Relaxed structures: Ba2ScTaO6

A uniaxial stress strained Ba2ScTaO6 along [100]. Positive strain is tensile. The atoms and the rest of the lattice relaxed, so that the only stress is the imposed one.

Ba2ScTaO6 (Pmm2), -3% uniaxial strain along [100], relaxed in r2SCAN (VASP):
{"group": "Pmm2", "cell": {"a": 3.981, "b": 8.379, "c": 4.177}, "sites": [["Ba", "2h", 0.5, 0.2287, 0.42], ["O", "1a", 0, 0, 0.427], ["O", "1b", 0, 0.5, 0.4428], ["O", "1c", 0.5, 0, 0.9265], ["O", "1d", 0.5, 0.5, 0.9433], ["O", "2g", 0, 0.2668, 0.9356], ["Sc", "1a", 0, 0, 0.9256], ["Ta", "1b", 0, 0.5, 0.9036]]}

Ba2ScTaO6 (Pmm2), -3% uniaxial strain along [100], relaxed in PBE (GPAW):
{"group": "Pmm2", "cell": {"a": 4.006, "b": 8.45, "c": 4.203}, "sites": [["Ba", "2h", 0.5, 0.2286, 0.4197], ["O", "1a", 0, 0, 0.4273], ["O", "1b", 0, 0.5, 0.443], ["O", "1c", 0.5, 0, 0.9266], ["O", "1d", 0.5, 0.5, 0.9434], ["O", "2g", 0, 0.2668, 0.9354], ["Sc", "1a", 0, 0, 0.9256], ["Ta", "1b", 0, 0.5, 0.9038]]}

Ba2ScTaO6 (Pmm2), -3% uniaxial strain along [100], relaxed in PBEsol (VASP):
{"group": "Pmm2", "cell": {"a": 3.961, "b": 8.327, "c": 4.136}, "sites": [["Ba", "2h", 0.5, 0.2281, 0.4205], ["O", "1a", 0, 0, 0.4269], ["O", "1b", 0, 0.5, 0.4385], ["O", "1c", 0.5, 0, 0.9265], ["O", "1d", 0.5, 0.5, 0.9445], ["O", "2g", 0, 0.2652, 0.9343], ["Sc", "1a", 0, 0, 0.9256], ["Ta", "1b", 0, 0.5, 0.9084]]}

Ba2ScTaO6 (Pmm2), -1.5% uniaxial strain along [100], relaxed in r2SCAN (VASP):
{"group": "Pmm2", "cell": {"a": 4.042, "b": 8.35, "c": 4.151}, "sites": [["Ba", "2h", 0.5, 0.2289, 0.4218], ["O", "1a", 0, 0, 0.4281], ["O", "1b", 0, 0.5, 0.4396], ["O", "1c", 0.5, 0, 0.9271], ["O", "1d", 0.5, 0.5, 0.9357], ["O", "2g", 0, 0.2665, 0.9363], ["Sc", "1a", 0, 0, 0.927], ["Ta", "1b", 0, 0.5, 0.9063]]}

Ba2ScTaO6 (Pmm2), -1.5% uniaxial strain along [100], relaxed in PBE (GPAW):
{"group": "Pmm2", "cell": {"a": 4.068, "b": 8.421, "c": 4.177}, "sites": [["Ba", "2h", 0.5, 0.2287, 0.4217], ["O", "1a", 0, 0, 0.4285], ["O", "1b", 0, 0.5, 0.4395], ["O", "1c", 0.5, 0, 0.9274], ["O", "1d", 0.5, 0.5, 0.9355], ["O", "2g", 0, 0.2665, 0.9359], ["Sc", "1a", 0, 0, 0.9272], ["Ta", "1b", 0, 0.5, 0.9067]]}

Ba2ScTaO6 (Pmm2), -1.5% uniaxial strain along [100], relaxed in PBEsol (VASP):
{"group": "Pmm2", "cell": {"a": 4.022, "b": 8.3, "c": 4.112}, "sites": [["Ba", "2h", 0.5, 0.2283, 0.4231], ["O", "1a", 0, 0, 0.4282], ["O", "1b", 0, 0.5, 0.4347], ["O", "1c", 0.5, 0, 0.9274], ["O", "1d", 0.5, 0.5, 0.9349], ["O", "2g", 0, 0.2649, 0.9344], ["Sc", "1a", 0, 0, 0.9273], ["Ta", "1b", 0, 0.5, 0.9127]]}

Ba2ScTaO6 (Pmm2), +1.5% uniaxial strain along [100], relaxed in r2SCAN (VASP):
{"group": "Pmm2", "cell": {"a": 4.165, "b": 8.296, "c": 4.111}, "sites": [["Ba", "2h", 0.5, 0.2292, 0.4237], ["O", "1a", 0, 0, 0.4292], ["O", "1b", 0, 0.5, 0.4353], ["O", "1c", 0.5, 0, 0.9278], ["O", "1d", 0.5, 0.5, 0.9285], ["O", "2g", 0, 0.266, 0.9362], ["Sc", "1a", 0, 0, 0.9283], ["Ta", "1b", 0, 0.5, 0.9111]]}

Ba2ScTaO6 (Pmm2), +1.5% uniaxial strain along [100], relaxed in PBE (GPAW):
{"group": "Pmm2", "cell": {"a": 4.192, "b": 8.366, "c": 4.135}, "sites": [["Ba", "2h", 0.5, 0.229, 0.424], ["O", "1a", 0, 0, 0.4294], ["O", "1b", 0, 0.5, 0.4348], ["O", "1c", 0.5, 0, 0.9281], ["O", "1d", 0.5, 0.5, 0.9284], ["O", "2g", 0, 0.2659, 0.9353], ["Sc", "1a", 0, 0, 0.9285], ["Ta", "1b", 0, 0.5, 0.9121]]}

Ba2ScTaO6 (Pmm2), +3% uniaxial strain along [100], relaxed in r2SCAN (VASP):
{"group": "Pmm2", "cell": {"a": 4.227, "b": 8.272, "c": 4.094}, "sites": [["Ba", "2h", 0.5, 0.2293, 0.4243], ["O", "1a", 0, 0, 0.4293], ["O", "1b", 0, 0.5, 0.4338], ["O", "1c", 0.5, 0, 0.9279], ["O", "1d", 0.5, 0.5, 0.9271], ["O", "2g", 0, 0.2657, 0.9356], ["Sc", "1a", 0, 0, 0.9285], ["Ta", "1b", 0, 0.5, 0.9134]]}

Ba2ScTaO6 (Pmm2), +3% uniaxial strain along [100], relaxed in PBE (GPAW):
{"group": "Pmm2", "cell": {"a": 4.254, "b": 8.34, "c": 4.118}, "sites": [["Ba", "2h", 0.5, 0.2291, 0.4246], ["O", "1a", 0, 0, 0.4295], ["O", "1b", 0, 0.5, 0.4333], ["O", "1c", 0.5, 0, 0.9282], ["O", "1d", 0.5, 0.5, 0.9272], ["O", "2g", 0, 0.2656, 0.9348], ["Sc", "1a", 0, 0, 0.9287], ["Ta", "1b", 0, 0.5, 0.9143]]}

Ba2ScTaO6 (Pmm2), +3% uniaxial strain along [100], other dimensions held, relaxed in r2SCAN (VASP):
{"group": "Pmm2", "cell": {"a": 4.227, "b": 8.324, "c": 4.129}, "sites": [["Ba", "2h", 0.5, 0.2291, 0.4224], ["O", "1a", 0, 0, 0.4299], ["O", "1b", 0, 0.5, 0.4375], ["O", "1c", 0.5, 0, 0.9281], ["O", "1d", 0.5, 0.5, 0.9269], ["O", "2g", 0, 0.2667, 0.9385], ["Sc", "1a", 0, 0, 0.9287], ["Ta", "1b", 0, 0.5, 0.9071]]}

Ba2ScTaO6 (Pmm2), +3% uniaxial strain along [100], other dimensions held, relaxed in PBE (GPAW):
{"group": "Pmm2", "cell": {"a": 4.254, "b": 8.393, "c": 4.155}, "sites": [["Ba", "2h", 0.5, 0.2289, 0.4225], ["O", "1a", 0, 0, 0.43], ["O", "1b", 0, 0.5, 0.4373], ["O", "1c", 0.5, 0, 0.9282], ["O", "1d", 0.5, 0.5, 0.9272], ["O", "2g", 0, 0.2666, 0.9378], ["Sc", "1a", 0, 0, 0.9287], ["Ta", "1b", 0, 0.5, 0.908]]}

Ba2ScTaO6 (Pmm2), +3% uniaxial strain along [100], other dimensions held, relaxed in PBEsol (VASP):
{"group": "Pmm2", "cell": {"a": 4.206, "b": 8.274, "c": 4.092}, "sites": [["Ba", "2h", 0.5, 0.2283, 0.4242], ["O", "1a", 0, 0, 0.4295], ["O", "1b", 0, 0.5, 0.4325], ["O", "1c", 0.5, 0, 0.9282], ["O", "1d", 0.5, 0.5, 0.9273], ["O", "2g", 0, 0.2649, 0.9354], ["Sc", "1a", 0, 0, 0.9285], ["Ta", "1b", 0, 0.5, 0.9149]]}
